Relaxed structures from a DFT study of interstitial Ta in Te (P3121)

They can include metastable forms and reference structures, such as a clean host or a free molecule. Learned potentials proposed many of the starting structures, and made any amorphous part.

A periodic cell (TaTe54, charge +3), relaxed in r2SCAN+rVV10:
55
Lattice="-13.4167 0 0 -6.7084 -11.6192 0 -6.7084 3.8731 11.8911" pbc="T T T"
Te -9.591 -8.855 0.014
Te -16.145 -4.841 0.009
Te -11.812 -5.004 0.059
Te -5.065 -1.04 0.06
Ta -16.341 -10.152 0.264
Te -9.526 -1.254 0.274
Te -16.764 -7.787 2.016
Te -7.877 -7.765 2.024
Te -5.466 -3.915 1.976
Te -14.394 -3.791 2.013
Te -12.041 0.031 1.991
Te -3.235 0.03 2.02
Te -12.289 -7.787 2.055
Te -10.024 -4.159 2.094
Te -7.847 0.117 2.187
Te -7.208 -2.939 3.94
Te -16.198 -2.755 3.94
Te -13.982 1.152 3.932
Te -9.673 -6.79 3.968
Te -14.05 -6.719 3.954
Te -11.71 -2.919 3.991
Te -4.972 1.047 4.013
Te -18.674 -6.627 4.096
Te -9.686 1.079 4.147
Te -14.101 -8.871 5.934
Te -20.64 -5.051 5.922
Te -13.99 -1.009 5.893
Te -22.917 -8.963 5.963
Te -18.607 -8.808 6.025
Te -11.867 -5.003 5.965
Te -16.249 -4.89 5.974
Te -18.446 -1.081 6.018
Te -9.591 -1.153 6.055
Te -21.006 -7.855 7.824
Te -12.282 -7.793 7.88
Te -16.656 -7.731 7.948
Te -14.502 -3.814 7.93
Te -10.014 -3.714 7.869
Te -12.219 0.085 7.906
Te -18.87 -3.847 7.95
Te -16.656 -0.027 7.985
Te -7.718 0.044 7.977
Te -23.129 -6.529 9.532
Te -20.753 -2.681 9.739
Te -11.73 -2.563 9.769
Te -18.416 -6.752 9.893
Te -13.969 -6.669 9.883
Te -16.274 -2.819 9.896
Te -13.97 1.091 9.896
Te -9.465 1.144 9.935
Te -18.399 1.053 9.952
Te -20.651 -4.927 11.728
Te -11.91 -4.721 11.815
Te -13.965 -1.065 11.867
Te -20.62 2.876 11.884

A periodic cell (TaTe54, charge +1), relaxed in r2SCAN+rVV10 with forces of up to 0.11 eV/Å left:
55
Lattice="-13.4167 0 0 -6.7084 -11.6192 0 -6.7084 3.8731 11.8911" pbc="T T T"
Te -9.565 -8.828 0.008
Te -11.832 -5.07 0.016
Te -14.09 -8.978 0.063
Te -5.296 -8.521 0.061
Te -9.482 -1.393 0.193
Ta -16.617 -10.041 0.978
Te -16.84 -7.35 1.914
Te -12.36 -7.795 2.03
Te -7.862 -7.71 2.042
Te -5.547 -3.868 2.016
Te -14.449 -3.816 1.95
Te -7.594 -0.256 1.965
Te -12.182 -0.054 1.958
Te -3.219 -0.01 1.98
Te -10.005 -4.096 2.055
Te -16.147 -10.295 3.753
Te -14.062 -6.633 3.94
Te -16.21 -2.761 3.921
Te -5.006 0.971 3.943
Te -9.643 -6.746 4.009
Te -11.739 -2.881 3.96
Te -7.334 -2.861 3.98
Te -14.005 1.196 3.955
Te -18.657 -6.547 4.075
Te -18.414 -8.792 5.874
Te -9.566 -1.05 5.918
Te -13.964 -0.987 5.879
Te -22.828 -8.897 6.009
Te -13.978 -8.752 5.96
Te -20.771 -5.04 6.021
Te -16.238 -4.885 5.966
Te -11.787 -4.924 5.994
Te -18.448 -1.161 5.966
Te -12.123 0.061 7.845
Te -20.968 -7.812 7.876
Te -12.22 -7.767 7.932
Te -16.62 -7.663 7.883
Te -14.437 -3.805 7.923
Te -7.764 -0.062 7.875
Te -18.981 -3.885 7.981
Te -9.972 -3.883 7.974
Te -16.663 -0.093 7.95
Te -18.419 -6.72 9.841
Te -11.72 -2.594 9.751
Te -13.914 1.12 9.808
Te -9.474 1.199 9.8
Te -13.961 -6.627 9.88
Te -20.799 -2.765 9.855
Te -16.236 -2.822 9.886
Te -18.441 0.918 9.909
Te -23.136 -6.896 10.18
Te -9.53 -0.939 11.807
Te -11.634 2.739 11.849
Te -7.289 2.836 11.818
Te -13.988 -1.01 11.869

A periodic cell (TaTe54, charge +1, net moment 2 μB), relaxed in r2SCAN+rVV10 with forces of up to 0.14 eV/Å left:
55
Lattice="-13.4167 0 0 -6.7084 -11.6192 0 -6.7084 3.8731 11.8911" pbc="T T T"
Te -9.578 -8.831 0.002
Te -5.39 -8.491 0.001
Te -11.836 -5.062 0.021
Te -14.16 -9.036 0.111
Te -9.453 -1.296 0.151
Ta -16.775 -10.005 1.051
Te -16.936 -7.324 1.873
Te -12.402 -7.801 2.039
Te -7.88 -7.709 2.029
Te -10.011 -4.05 2.03
Te -5.578 -3.863 2.02
Te -14.451 -3.808 1.967
Te -7.515 -0.249 2.039
Te -12.206 -0.017 1.984
Te -3.245 0.009 1.989
Te -15.95 -10.332 3.692
Te -16.204 -2.76 3.93
Te -14.077 -6.654 3.955
Te -9.647 -6.745 3.988
Te -11.728 -2.884 3.965
Te -7.355 -2.874 4.003
Te -5.012 0.982 3.958
Te -14.009 1.187 3.961
Te -18.651 -6.556 4.078
Te -18.306 -8.802 5.833
Te -9.574 -1.075 5.94
Te -13.953 -0.986 5.885
Te -22.839 -8.904 5.97
Te -13.894 -8.73 6.015
Te -20.805 -5.097 6.026
Te -16.248 -4.868 5.963
Te -11.78 -4.941 5.993
Te -18.484 -1.154 5.973
Te -20.961 -7.873 7.765
Te -12.093 0.043 7.836
Te -16.573 -7.665 7.885
Te -14.444 -3.815 7.923
Te -16.688 -0.086 7.949
Te -7.765 -0.081 7.883
Te -12.13 -7.744 8
Te -19.031 -3.922 7.978
Te -9.961 -3.89 7.964
Te -11.71 -2.58 9.708
Te -18.411 -6.743 9.823
Te -13.907 1.122 9.774
Te -9.453 1.182 9.807
Te -13.947 -6.646 9.895
Te -20.822 -2.86 9.871
Te -16.235 -2.832 9.879
Te -18.419 0.934 9.918
Te -23.036 -6.829 10.204
Te -13.994 -1 11.848
Te -9.536 -0.896 11.809
Te -7.301 2.836 11.834
Te -11.673 2.767 11.857

A periodic cell (TaTe54, charge -1), relaxed in r2SCAN+rVV10 with forces of up to 0.11 eV/Å left:
55
Lattice="-13.4167 0 0 -6.7084 -11.6192 0 -6.7084 3.8731 11.8911" pbc="T T T"
Te -9.606 -8.829 0.035
Te -5.094 -1.024 0.006
Te -11.745 -5.205 0.182
Te -9.6 -1.276 0.157
Ta -16.774 -10.132 0.28
Te -16.37 -7.769 2.021
Te -5.492 -3.851 1.979
Te -14.435 -3.819 1.982
Te -12.111 0.02 1.969
Te -3.252 0.042 1.994
Te -7.609 -7.72 2.063
Te -9.88 -4.133 2.118
Te -7.949 0.137 2.073
Te -11.929 -7.765 2.186
Te -18.353 -6.76 3.853
Te -16.201 -2.783 3.931
Te -14.002 1.222 3.915
Te -13.743 -6.697 4.019
Te -11.658 -2.979 3.986
Te -7.204 -2.923 3.979
Te -4.98 1.074 3.962
Te -9.365 -6.682 4.055
Te -9.699 1.135 4.121
Te -14.062 -8.89 5.948
Te -16.302 -4.98 5.924
Te -13.988 -0.96 5.866
Te -22.856 -8.875 6.017
Te -18.498 -8.837 5.971
Te -20.701 -5.143 5.971
Te -11.833 -5.039 5.971
Te -18.441 -1.109 5.991
Te -9.542 -1.126 6.04
Te -16.635 -7.717 7.934
Te -14.531 -3.838 7.92
Te -9.985 -3.61 7.91
Te -12.205 0.194 7.861
Te -12.341 -7.78 7.956
Te -21.024 -7.741 7.963
Te -18.922 -3.91 7.987
Te -16.66 -0.029 7.979
Te -7.712 0.034 7.964
Te -23.371 -6.406 9.582
Te -11.785 -2.486 9.729
Te -14.014 1.27 9.84
Te -18.519 -6.659 9.888
Te -14.234 -6.704 9.859
Te -20.715 -2.879 9.904
Te -16.236 -2.829 9.928
Te -9.513 1.104 9.884
Te -18.408 0.92 9.982
Te -12.199 -4.76 11.675
Te -20.9 -5.1 11.83
Te -7.345 2.822 11.836
Te -22.921 -1.056 11.889
Te -13.995 -0.975 11.868

A periodic cell (TaTe54, net moment 1 μB), relaxed in r2SCAN+rVV10 with forces of up to 0.10 eV/Å left:
55
Lattice="-13.4167 0 0 -6.7084 -11.6192 0 -6.7084 3.8731 11.8911" pbc="T T T"
Te -9.59 -8.823 0.038
Te -16.209 -4.909 0.007
Te -5.094 -1.013 0.018
Te -11.745 -5.164 0.167
Te -9.637 -1.272 0.197
Ta -16.715 -10.135 0.263
Te -16.377 -7.765 2.035
Te -7.633 -7.727 2.048
Te -5.474 -3.862 1.983
Te -14.429 -3.811 1.993
Te -12.121 0.024 1.961
Te -3.252 0.046 1.999
Te -9.896 -4.127 2.126
Te -7.944 0.138 2.083
Te -11.937 -7.749 2.218
Te -18.385 -6.771 3.846
Te -16.204 -2.78 3.931
Te -13.997 1.202 3.907
Te -13.757 -6.693 4.028
Te -9.39 -6.695 4.036
Te -11.664 -2.97 3.996
Te -7.2 -2.924 3.974
Te -4.979 1.063 3.983
Te -9.681 1.123 4.109
Te -14.087 -8.881 5.949
Te -20.698 -5.107 5.947
Te -16.3 -4.952 5.93
Te -13.994 -0.96 5.87
Te -22.883 -8.882 6.017
Te -18.545 -8.796 5.968
Te -11.829 -5.048 5.972
Te -18.455 -1.102 6
Te -9.567 -1.121 6.041
Te -21.017 -7.755 7.915
Te -16.66 -7.703 7.941
Te -14.53 -3.836 7.921
Te -9.971 -3.641 7.904
Te -12.211 0.167 7.884
Te -12.335 -7.786 7.951
Te -18.917 -3.894 7.982
Te -16.666 -0.026 7.983
Te -7.733 0.048 7.965
Te -23.282 -6.461 9.541
Te -11.76 -2.536 9.733
Te -14.227 -6.726 9.846
Te -18.505 -6.657 9.897
Te -20.719 -2.837 9.873
Te -16.235 -2.825 9.923
Te -9.524 1.103 9.898
Te -13.987 1.179 9.866
Te -18.41 0.928 9.983
Te -12.17 -4.797 11.637
Te -7.36 2.818 11.829
Te -20.868 -4.989 11.858
Te -13.978 -1.012 11.876

A periodic cell (TaTe54, charge +2, net moment 1 μB), relaxed in r2SCAN+rVV10:
55
Lattice="-13.4167 0 0 -6.7084 -11.6192 0 -6.7084 3.8731 11.8911" pbc="T T T"
Te -9.572 -8.851 0.02
Te -5.063 -1.043 0.048
Te -11.81 -5.024 0.063
Ta -16.378 -10.15 0.286
Te -9.506 -1.272 0.257
Te -12.305 -7.794 2.038
Te -7.853 -7.758 2.031
Te -16.746 -7.738 1.996
Te -5.472 -3.911 1.981
Te -14.405 -3.803 2.003
Te -12.048 0.019 1.988
Te -3.233 0.027 2.017
Te -10.018 -4.169 2.094
Te -7.857 0.107 2.179
Te -7.21 -2.945 3.945
Te -16.194 -2.761 3.937
Te -13.964 1.15 3.922
Te -9.66 -6.794 3.973
Te -14.031 -6.712 3.967
Te -11.709 -2.932 3.985
Te -4.964 1.045 4.003
Te -18.648 -6.659 4.099
Te -9.688 1.08 4.141
Te -14.088 -8.882 5.939
Te -13.985 -1.001 5.892
Te -22.908 -8.945 5.979
Te -18.57 -8.836 6.011
Te -20.658 -5.068 5.95
Te -11.851 -5.004 5.964
Te -16.25 -4.903 5.973
Te -18.437 -1.083 6.01
Te -9.584 -1.157 6.053
Te -21.063 -7.81 7.883
Te -12.29 -7.797 7.885
Te -16.657 -7.735 7.93
Te -14.495 -3.816 7.926
Te -9.999 -3.688 7.87
Te -12.204 0.103 7.895
Te -18.884 -3.856 7.957
Te -16.661 -0.024 7.987
Te -7.723 0.043 7.969
Te -23.19 -6.497 9.562
Te -20.747 -2.695 9.769
Te -11.741 -2.541 9.762
Te -18.418 -6.742 9.887
Te -13.976 -6.667 9.885
Te -16.263 -2.825 9.897
Te -18.408 1.042 9.949
Te -13.973 1.129 9.878
Te -9.47 1.145 9.916
Te -20.665 -4.971 11.728
Te -11.909 -4.69 11.826
Te -22.867 -0.979 11.889
Te -13.965 -1.04 11.861
Te -20.629 2.869 11.882

A periodic cell (TaTe54, charge +2, net moment 1 μB), relaxed in r2SCAN+rVV10 with forces of up to 0.13 eV/Å left:
55
Lattice="-13.4167 0 0 -6.7084 -11.6192 0 -6.7084 3.8731 11.8911" pbc="T T T"
Te -14.001 -8.784 0.011
Te -7.316 -4.956 0.009
Te -14.087 -1.2 0.044
Te -9.491 -1.118 0.021
Te -5.147 -1.085 0.119
Te -16.677 -7.573 1.678
Te -12.052 -7.847 1.891
Te -7.827 -7.848 1.937
Te -7.604 0.006 1.867
Te -14.482 -3.939 1.97
Te -9.926 -3.844 1.991
Te -5.506 -3.752 1.978
Te -12.34 -0.064 1.986
Te -3.243 -0.062 2.059
Te -18.603 -6.788 3.592
Te -9.575 1.039 3.814
Te -13.759 -6.654 3.895
Te -9.514 -6.741 3.917
Te -11.736 -2.8 3.915
Te -7.274 -2.764 3.932
Te -16.213 -3.097 3.989
Te -14.012 0.924 4.017
Te -5.019 0.988 3.962
Ta -16.278 -7.88 4.473
Te -7.306 -4.921 5.931
Te -22.981 -8.838 5.962
Te -13.911 -8.746 5.992
Te -16.398 -5.305 6.006
Te -11.663 -4.867 5.975
Te -14.081 -1.283 5.986
Te -18.484 -1.104 5.976
Te -9.547 -1.007 5.963
Te -18.2 -8.716 6.292
Te -21.169 -7.721 7.908
Te -18.971 -3.869 7.939
Te -9.911 -3.776 7.904
Te -16.665 -0.023 7.935
Te -7.762 0.083 7.89
Te -12.059 -7.635 8.037
Te -14.355 -3.952 7.97
Te -12.28 -0.181 7.954
Te -16.626 -7.545 8.318
Te -11.863 -2.887 9.817
Te -9.546 1.099 9.85
Te -22.93 -6.746 9.875
Te -16.177 -2.874 9.852
Te -20.672 -2.759 9.87
Te -18.407 1.029 9.905
Te -13.992 0.967 9.889
Te -13.899 -6.644 9.97
Te -18.643 -6.606 10.058
Te -11.95 -5.189 11.753
Te -9.605 -1.041 11.79
Te -16.34 -5.008 11.867
Te -18.411 -1.067 11.888

A periodic cell (TaTe54, charge +1), relaxed in r2SCAN+rVV10 with forces of up to 0.14 eV/Å left:
55
Lattice="-13.4167 0 0 -6.7084 -11.6192 0 -6.7084 3.8731 11.8911" pbc="T T T"
Te -14.015 -8.754 0.018
Te -9.775 -8.758 0.029
Te -9.536 -1.072 0.012
Te -14.62 -3.957 1.827
Te -16.694 -7.732 1.943
Te -3.265 0.276 1.921
Te -7.888 -7.738 1.956
Te -12.243 -7.63 1.985
Te -5.342 -3.901 2.036
Te -9.931 -3.829 1.998
Te -7.743 0.014 1.989
Te -12.254 0.057 1.959
Ta -16.543 -5.364 3.607
Te -16.149 -2.595 3.758
Te -18.706 -7.022 3.938
Te -11.728 -2.807 3.921
Te -5.037 1.122 3.92
Te -9.567 -6.642 3.957
Te -7.157 -2.917 3.999
Te -13.981 0.967 3.98
Te -9.49 1.009 3.953
Te -13.986 -6.544 4.11
Te -9.514 -1.117 5.938
Te -18.404 -1.034 5.924
Te -14.085 -8.818 6.015
Te -9.601 -8.791 5.972
Te -20.709 -4.989 5.964
Te -11.758 -4.875 5.975
Te -14.057 -1.273 5.979
Te -18.6 -9.164 6.053
Te -16.639 -5.153 6.169
Te -12.227 -7.681 7.913
Te -9.888 -3.849 7.943
Te -16.613 0.058 7.918
Te -7.726 0.054 7.907
Te -16.733 -7.909 7.97
Te -21.203 -7.746 7.959
Te -18.925 -3.781 8.05
Te -14.383 -3.804 8.009
Te -12.168 -0.088 7.995
Te -11.792 -2.816 9.807
Te -9.548 1.175 9.78
Te -22.953 -6.674 9.893
Te -18.531 -6.722 9.895
Te -14.028 -6.568 9.851
Te -16.215 -2.715 9.895
Te -18.378 1.077 9.856
Te -20.697 -2.724 9.951
Te -13.93 0.935 9.954
Te -9.763 -1.164 11.671
Te -11.975 -4.981 11.761
Te -7.334 2.898 11.839
Te -14.042 -1.23 11.882
Te -18.423 -1.032 11.881
Te -11.747 2.85 11.881

A periodic cell (TaTe54, charge +1, net moment 2 μB), relaxed in r2SCAN+rVV10:
55
Lattice="-13.4167 0 0 -6.7084 -11.6192 0 -6.7084 3.8731 11.8911" pbc="T T T"
Te -14.031 -8.738 0.007
Te -9.529 -1.081 0.005
Te -5.043 -1.053 0.003
Te -14.622 -3.916 1.812
Te -16.728 -7.706 1.94
Te -7.883 -7.715 1.945
Te -12.236 -7.645 1.915
Te -3.31 0.302 1.907
Te -5.349 -3.902 2.047
Te -9.934 -3.844 1.986
Te -12.236 0.047 1.976
Te -7.739 0.008 1.981
Ta -16.426 -5.281 3.643
Te -16.161 -2.539 3.772
Te -9.562 -6.646 3.948
Te -11.726 -2.836 3.911
Te -9.472 1.005 3.945
Te -5.076 1.146 3.912
Te -18.623 -6.962 3.97
Te -7.165 -2.901 4.005
Te -13.954 1.012 3.98
Te -14.003 -6.627 4.071
Te -9.539 -1.17 5.926
Te -18.41 -1.059 5.932
Te -9.595 -8.8 5.958
Te -20.693 -4.981 5.99
Te -11.792 -4.946 5.968
Te -14.012 -1.201 5.984
Te -18.541 -9.133 6.073
Te -14.087 -8.901 6.084
Te -16.583 -5.106 6.244
Te -12.215 -7.704 7.911
Te -9.942 -3.869 7.915
Te -7.756 -0.021 7.904
Te -16.64 0.057 7.912
Te -16.729 -7.911 7.996
Te -21.2 -7.756 7.953
Te -14.389 -3.772 7.987
Te -12.161 -0.078 7.994
Te -18.946 -3.793 8.057
Te -11.828 -2.834 9.807
Te -18.406 1.077 9.849
Te -9.577 1.129 9.783
Te -22.946 -6.678 9.881
Te -18.535 -6.701 9.892
Te -13.994 -6.582 9.877
Te -20.763 -2.697 9.916
Te -16.247 -2.698 9.881
Te -13.922 0.972 9.956
Te -9.774 -1.185 11.688
Te -11.983 -5.024 11.764
Te -16.442 -4.886 11.885
Te -14.025 -1.206 11.888
Te -18.437 -1.044 11.868
Te -7.321 2.9 11.871

A periodic cell (TaTe54, net moment 1 μB), relaxed in r2SCAN+rVV10 with forces of up to 0.10 eV/Å left:
55
Lattice="-13.4167 0 0 -6.7084 -11.6192 0 -6.7084 3.8731 11.8911" pbc="T T T"
Te -3.007 -4.84 0.005
Te -7.859 0.01 1.81
Te -12.219 -7.656 1.947
Te -16.667 -7.408 1.909
Te -14.548 -3.812 1.94
Te -9.943 -3.796 1.907
Te -7.689 -7.662 1.979
Te -5.487 -3.689 1.968
Te -3.183 0.103 1.99
Te -11.993 0.02 2.05
Ta -9.756 -1.426 3.586
Te -16.086 -10.273 3.767
Te -9.427 -6.663 3.939
Te -18.434 -6.576 3.919
Te -11.915 -3.12 3.907
Te -16.244 -2.727 3.94
Te -4.961 1.13 3.914
Te -13.917 -6.748 3.981
Te -13.809 1.006 4.017
Te -7.247 -2.632 4.084
Te -22.919 -8.881 5.939
Te -18.368 -8.785 5.948
Te -13.984 -8.994 5.997
Te -20.777 -4.997 6.04
Te -16.276 -4.898 5.956
Te -13.957 -1.097 5.957
Te -18.485 -1.027 5.962
Te -11.824 -5.266 6.056
Te -9.864 -1.238 6.155
Te -21.116 -7.692 7.909
Te -16.569 -7.629 7.911
Te -18.91 -3.766 7.892
Te -14.45 -3.821 7.94
Te -16.572 0.056 7.907
Te -12.071 -7.774 8.008
Te -9.949 -3.972 7.968
Te -7.576 0.126 8.02
Te -12.134 0.137 8.053
Te -18.336 -6.607 9.845
Te -22.909 -6.539 9.79
Te -18.445 1.078 9.801
Te -13.853 -6.746 9.946
Te -11.764 -2.77 9.863
Te -20.7 -2.675 9.851
Te -16.197 -2.735 9.871
Te -13.943 1.222 9.921
Te -9.443 1.215 9.87
Te -16.471 2.653 11.657
Te -20.754 -4.893 11.845
Te -18.694 -1.181 11.765
Te -25.117 -4.861 11.876
Te -16.186 -4.885 11.886
Te -13.955 -0.948 11.886
Te -20.691 2.687 11.876
Te -11.68 2.89 11.871

A periodic cell (TaTe54, net moment 1 μB), relaxed in r2SCAN+rVV10:
55
Lattice="-13.4167 0 0 -6.7084 -11.6192 0 -6.7084 3.8731 11.8911" pbc="T T T"
Te -11.735 -4.957 0.047
Te -5.141 -1.132 0.001
Te -13.982 -1.02 0.009
Te -14.06 -8.948 0.095
Te -5.292 -3.964 1.79
Te -16.638 -7.673 1.921
Te -7.734 0.094 1.922
Te -12.184 -7.775 1.986
Te -7.784 -7.788 1.956
Te -9.846 -3.903 1.986
Te -14.257 -3.812 2.011
Te -12.162 0.05 1.969
Te -3.374 -0.013 1.979
Te -7.204 -2.687 3.554
Te -18.423 -6.591 3.821
Te -9.566 -6.773 3.906
Te -13.926 -6.589 3.948
Te -16.131 -2.867 3.892
Te -11.711 -2.918 3.91
Te -13.974 1.032 3.897
Te -5.15 1.002 3.917
Te -9.481 1.167 3.896
Te -7.276 -4.581 5.721
Te -9.605 -8.885 5.917
Te -18.479 -8.762 5.881
Te -14.011 -8.732 5.893
Te -16.189 -4.958 5.91
Te -11.747 -5.016 5.947
Te -5.27 -1.34 5.923
Te -9.652 -1.162 5.865
Te -14.035 -1.112 5.89
Ta -7.655 -2.433 7.462
Te -21.194 -7.769 7.842
Te -16.78 -7.702 7.915
Te -12.189 -7.706 7.919
Te -14.415 -3.843 7.916
Te -16.859 -0.067 7.875
Te -12.257 -0.017 7.881
Te -7.827 0.282 7.963
Te -9.913 -3.98 8.093
Te -18.824 -3.925 8.141
Te -14.075 1.013 9.79
Te -22.905 -6.762 9.869
Te -18.576 -6.669 9.867
Te -13.97 -6.658 9.875
Te -16.201 -2.77 9.873
Te -11.849 -2.716 9.922
Te -18.486 1.058 9.857
Te -9.698 1.213 9.975
Te -20.728 -2.533 10.149
Te -14.039 -1.165 11.726
Te -16.276 -4.971 11.871
Te -11.772 -4.875 11.855
Te -9.618 -0.963 11.885
Te -16.281 2.742 11.868

A periodic cell (TaTe54, charge -1), relaxed in r2SCAN+rVV10 with forces of up to 0.11 eV/Å left:
55
Lattice="-13.4167 0 0 -6.7084 -11.6192 0 -6.7084 3.8731 11.8911" pbc="T T T"
Te -3.036 -4.891 0.02
Te -7.292 -4.819 0.007
Te -12.314 -7.776 1.938
Te -16.636 -7.476 1.908
Te -14.566 -3.855 1.945
Te -10.06 -3.88 1.898
Te -7.827 -0.037 1.868
Te -7.695 -7.622 1.987
Te -5.535 -3.69 1.974
Te -3.169 0.144 1.991
Te -11.99 -0.014 2.065
Ta -9.811 -1.515 3.545
Te -16.062 -10.346 3.826
Te -18.393 -6.589 3.918
Te -9.422 -6.561 3.923
Te -11.978 -3.243 3.88
Te -16.235 -2.731 3.946
Te -4.913 1.227 3.917
Te -13.934 -6.834 3.992
Te -13.793 1.009 4.033
Te -7.262 -2.56 4.062
Te -22.936 -8.893 5.941
Te -18.361 -8.79 5.946
Te -14.047 -9.163 6.033
Te -11.931 -5.414 6.041
Te -7.436 -5.028 5.956
Te -16.278 -4.925 5.96
Te -13.965 -1.108 5.978
Te -18.483 -1.033 6.011
Te -9.925 -1.32 6.111
Te -21.137 -7.696 7.91
Te -16.558 -7.597 7.925
Te -9.952 -3.974 7.942
Te -18.996 -3.767 7.876
Te -14.455 -3.8 7.945
Te -16.617 0.059 7.915
Te -12.043 -7.771 8.021
Te -7.555 0.117 8.032
Te -12.141 0.157 8.055
Te -18.341 -6.548 9.848
Te -11.745 -2.838 9.849
Te -20.774 -2.729 9.844
Te -18.481 1.062 9.841
Te -13.836 -6.757 9.945
Te -22.894 -6.587 9.855
Te -16.214 -2.709 9.865
Te -13.963 1.234 9.923
Te -9.412 1.213 9.888
Te -18.93 -1.526 11.728
Te -16.606 2.413 11.663
Te -20.979 -5.264 11.808
Te -25.148 -4.919 11.866
Te -16.185 -4.857 11.886
Te -20.715 2.628 11.878
Te -11.662 2.947 11.883

A periodic cell (TaTe54, charge -1), relaxed in r2SCAN+rVV10:
55
Lattice="-13.4167 0 0 -6.7084 -11.6192 0 -6.7084 3.8731 11.8911" pbc="T T T"
Te -14.058 -8.966 0.047
Te -9.651 -8.956 0.071
Te -18.439 -8.845 0.075
Te -11.823 -5.165 0.115
Te -9.585 -1.19 0.071
Te -0.798 -0.994 0.072
Te -2.914 -0.064 1.849
Te -5.6 -3.96 1.943
Te -14.436 -3.829 1.936
Te -7.838 -7.782 2.033
Te -16.607 -7.712 2.022
Te -12.194 -7.686 1.996
Te -9.959 -3.946 1.968
Te -7.526 -0.065 2.038
Te -11.867 0.032 2.055
Te -11.656 -10.436 3.606
Te -16.203 -2.657 3.78
Te -18.447 -6.733 3.933
Te -13.984 -6.553 3.926
Te -7.347 -2.932 3.924
Te -11.665 -2.704 3.927
Te -13.756 0.998 3.913
Te -9.611 -6.769 3.96
Te -9.304 0.981 4.018
Te -5.092 -0.764 5.785
Te -9.741 -9.142 5.932
Te -18.5 -8.882 5.935
Te -20.773 -5.043 5.947
Te -16.251 -4.89 5.901
Te -11.749 -4.845 5.908
Te -13.788 -1.147 5.853
Te -14.102 -8.889 6.046
Te -9.406 -1.093 6.074
Ta -5.392 1.361 7.598
Te -21.323 -7.872 7.939
Te -18.933 -3.945 7.891
Te -14.528 -3.888 7.926
Te -16.489 -0.19 7.868
Te -12.149 -0.026 7.942
Te -16.736 -7.797 7.977
Te -12.287 -7.508 8.047
Te -9.922 -3.88 7.953
Te -7.661 -0.1 8.258
Te -14.174 0.917 9.817
Te -22.953 -6.766 9.92
Te -18.594 -6.805 9.879
Te -20.673 -2.98 9.928
Te -11.73 -2.868 9.914
Te -16.335 -2.828 9.86
Te -9.786 1.18 10.023
Te -14.197 -6.569 10.06
Te -18.627 1.301 10.238
Te -11.979 2.628 11.741
Te -14.107 -1.233 11.858
Te -9.606 -1.045 11.881

A periodic cell (TaTe54, charge -1), relaxed in r2SCAN+rVV10 with forces of up to 0.11 eV/Å left:
55
Lattice="-13.4167 0 0 -6.7084 -11.6192 0 -6.7084 3.8731 11.8911" pbc="T T T"
Te -9.765 -8.773 0.016
Te -14.02 -8.693 0.018
Te -9.502 -0.991 0.005
Te -16.782 -7.759 1.911
Te -7.887 -7.731 1.942
Te -14.552 -3.896 1.868
Te -12.333 -0.032 1.948
Te -3.253 0.276 1.917
Te -12.272 -7.556 1.987
Te -9.906 -3.731 1.996
Te -7.714 0.118 1.993
Te -5.309 -3.895 2.069
Ta -16.54 -5.389 3.552
Te -16.093 -2.598 3.824
Te -18.709 -7.114 3.887
Te -11.639 -2.639 3.923
Te -9.436 1.185 3.929
Te -5.009 1.152 3.93
Te -9.545 -6.61 3.951
Te -7.107 -2.871 4.038
Te -13.957 0.911 4
Te -13.994 -6.425 4.065
Te -18.655 -9.284 6.048
Te -14.157 -8.898 5.972
Te -9.591 -8.808 5.967
Te -20.693 -4.992 5.979
Te -11.786 -4.899 6.024
Te -14.07 -1.413 6.034
Te -18.392 -1.054 5.96
Te -9.532 -1.14 5.951
Te -16.656 -5.19 6.118
Te -16.676 -7.848 7.948
Te -12.302 -7.643 7.883
Te -9.922 -3.817 7.925
Te -7.738 0.046 7.922
Te -16.585 0.143 7.934
Te -21.187 -7.68 7.95
Te -14.278 -3.759 8.03
Te -12.063 -0.027 8.024
Te -18.874 -3.723 8.063
Te -11.791 -2.812 9.848
Te -18.475 -6.715 9.853
Te -22.943 -6.589 9.875
Te -14.079 -6.601 9.853
Te -16.142 -2.674 9.884
Te -20.695 -2.641 9.932
Te -13.858 0.985 9.948
Te -18.367 1.196 9.856
Te -9.498 1.156 9.861
Te -12.236 -5.399 11.74
Te -9.917 -1.462 11.674
Te -7.582 2.487 11.813
Te -14.036 -1.245 11.873
Te -18.391 -0.934 11.885
Te -11.749 2.826 11.875

A periodic cell (TaTe54, net moment 1 μB), relaxed in r2SCAN+rVV10:
55
Lattice="-13.4167 0 0 -6.7084 -11.6192 0 -6.7084 3.8731 11.8911" pbc="T T T"
Te -9.766 -8.766 0.003
Te -13.997 -8.734 0
Te -9.525 -1.069 0.011
Te -14.628 -3.908 1.83
Te -16.678 -7.702 1.934
Te -7.889 -7.726 1.937
Te -3.302 0.298 1.918
Te -12.229 -7.607 1.96
Te -9.925 -3.826 1.995
Te -7.737 0.029 1.991
Te -12.262 0.059 1.958
Te -5.333 -3.897 2.062
Ta -16.521 -5.321 3.609
Te -16.152 -2.55 3.78
Te -18.679 -7.009 3.925
Te -9.583 -6.645 3.941
Te -11.712 -2.807 3.92
Te -5.069 1.142 3.925
Te -7.158 -2.912 4.022
Te -13.973 0.969 3.983
Te -9.472 1.024 3.954
Te -14.013 -6.552 4.088
Te -9.534 -1.166 5.948
Te -9.607 -8.803 5.965
Te -20.711 -5.005 5.97
Te -11.814 -4.94 5.966
Te -14.039 -1.281 5.985
Te -18.417 -1.069 5.952
Te -18.575 -9.164 6.059
Te -14.085 -8.876 6.061
Te -16.628 -5.143 6.178
Te -12.229 -7.672 7.91
Te -9.907 -3.864 7.923
Te -7.735 0.012 7.923
Te -16.614 0.06 7.919
Te -16.71 -7.895 7.979
Te -21.198 -7.743 7.951
Te -14.358 -3.781 8.019
Te -12.134 -0.079 8.002
Te -18.897 -3.785 8.069
Te -11.789 -2.831 9.806
Te -9.544 1.168 9.79
Te -22.946 -6.662 9.886
Te -18.53 -6.692 9.874
Te -14.035 -6.563 9.854
Te -20.715 -2.689 9.927
Te -16.24 -2.716 9.87
Te -13.907 0.949 9.949
Te -18.377 1.084 9.857
Te -9.788 -1.219 11.668
Te -11.988 -5.032 11.781
Te -7.356 2.87 11.839
Te -14.036 -1.229 11.874
Te -18.443 -1.036 11.884
Te -11.751 2.835 11.89
